Relaxed structures: SrSb2O6

One point defect at a time was put into SrSb2O6: O vacancy; Sb vacancy; Sb interstitial. The perfect cell has 27 atoms. Its lattice was held, and the atoms relaxed.

SrSb2O6 (P-31m), relaxed in PBEsol+D3 (SIESTA):
{"group": "P-31m", "cell": {"a": 5.359, "c": 5.302}, "sites": [["O", "6k", 0, 0.3772, 0.284], ["Sb", "2d", "1/3", "2/3", 0.5], ["Sr", "1a", 0, 0, 0]]}

A neutral O vacancy in SrSb2O6 (P-31m), 27-atom cell, relaxed in PBE (Quantum ESPRESSO):
26
Lattice="-5.3668 0 -5.4568 2.6834 4.6478 -5.4568 2.6834 -4.6478 -5.4568" pbc="T T T"
O -1.655 -2.831 -12.497
O 3.37 0 -12.497
O -1.655 2.831 -12.497
Sr 0.03 0 -10.887
O 1.97 0 -9.481
O 1.695 -2.868 -9.269
O -1.005 -1.749 -9.306
O -3.349 0 -9.34
O -1.005 1.749 -9.306
O 1.695 2.868 -9.269
Sb 0.014 -3.091 -8.157
Sb -2.695 -1.562 -8.2
Sb 2.673 -1.463 -8.2
Sb 2.673 1.463 -8.2
Sb -2.695 1.562 -8.2
Sb 0.014 3.091 -8.157
O -1.684 -2.915 -7.063
O -2.067 0 -7.06
O -1.684 2.915 -7.063
O 0.982 -1.708 -7.035
O 0.982 1.708 -7.035
Sr -5.32 0 -5.469
Sr -0.09 0 -5.425
O 1.693 -2.92 -3.874
O -3.292 0 -3.852
O 1.693 2.92 -3.874

A neutral O vacancy in SrSb2O6 (P-31m), 27-atom cell, relaxed in PBEsol+D3 (SIESTA):
26
Lattice="-5.3592 0 -5.3018 2.6796 4.6412 -5.3018 2.6796 -4.6412 -5.3018" pbc="T T T"
O -1.649 -2.792 -12.091
O 3.381 0 -12.081
O -1.649 2.792 -12.091
Sr -0.031 0 -10.603
O 1.945 0 -9.279
O -1.001 -1.752 -9.083
O -3.337 0 -9.138
O -1.001 1.752 -9.083
O 1.698 -2.862 -9.039
O 1.698 2.862 -9.039
Sb -2.696 -1.566 -7.975
Sb 2.67 -1.436 -7.969
Sb 2.67 1.436 -7.969
Sb -2.696 1.566 -7.975
Sb 0.024 -3.084 -7.907
Sb 0.024 3.084 -7.907
O -1.678 -2.903 -6.808
O 0.988 -1.689 -6.783
O -2.105 0 -6.807
O 0.988 1.689 -6.783
O -1.678 2.903 -6.808
Sr -5.266 0 -5.326
Sr -0.114 0 -5.266
O 1.691 -2.931 -3.815
O -3.268 0 -3.776
O 1.691 2.931 -3.815

A neutral Sb vacancy in SrSb2O6 (P-31m), 27-atom cell, spin-polarized, relaxed in PBE (Quantum ESPRESSO):
{"group": "R32", "cell": {"a": 9.296, "c": 16.37}, "sites": [["O", "18f", 0.0714, 0.2176, 0.5812], ["O", "18f", 0.0825, 0.2129, 0.9063], ["O", "18f", 0.0881, 0.2063, 0.2289], ["Sb", "6c", 0, 0, 0.1594], ["Sb", "9e", 0, 0.3286, 0.5], ["Sr", "9d", 0, 0.6489, 0]]}

A neutral Sb vacancy in SrSb2O6 (P-31m), 27-atom cell, spin-polarized, relaxed in PBEsol+D3 (SIESTA):
{"group": "R32", "cell": {"a": 9.282, "c": 15.906}, "sites": [["O", "18f", 0.0594, 0.2035, 0.0861], ["O", "18f", 0.0804, 0.2157, 0.4111], ["O", "18f", 0.0931, 0.207, 0.728], ["Sb", "6c", 0, 0, 0.3451], ["Sb", "9d", 0, 0.3232, 0], ["Sr", "9e", 0, 0.6489, 0.5]]}

A neutral Sb interstitial in SrSb2O6 (P-31m), 27-atom cell, spin-polarized, relaxed in PBE (Quantum ESPRESSO):
{"group": "R32", "cell": {"a": 9.296, "c": 16.37}, "sites": [["O", "18f", 0.0623, 0.201, 0.4003], ["O", "18f", 0.0956, 0.2211, 0.7385], ["O", "18f", 0.1048, 0.2184, 0.0706], ["Sb", "6c", 0, 0, 0.1278], ["Sb", "6c", 0, 0, 0.327], ["Sb", "9d", 0, 0.3166, 0], ["Sr", "9e", 0, 0.72, 0.5]]}

A neutral Sb interstitial in SrSb2O6 (P-31m), 27-atom cell, spin-polarized, relaxed in PBEsol+D3 (SIESTA):
{"group": "R3", "cell": {"a": 9.282, "c": 15.906}, "sites": [["O", "9b", 0.0534, 0.1984, 0.2368], ["O", "9b", 0.0976, 0.2237, 0.5766], ["O", "9b", 0.1023, 0.8845, 0.9016], ["O", "9b", 0.1883, 0.4682, 0.0966], ["O", "9b", 0.2074, 0.4431, 0.7567], ["O", "9b", 0.2178, 0.1154, 0.7651], ["Sb", "3a", 0, 0, 0.1597], ["Sb", "3a", 0, 0, 0.507], ["Sb", "3a", 0, 0, 0.7028], ["Sb", "3a", 0, 0, 0.9638], ["Sb", "9b", 0, 0.3112, 0.8333], ["Sr", "9b", 0, 0.7218, 0.3333]]}
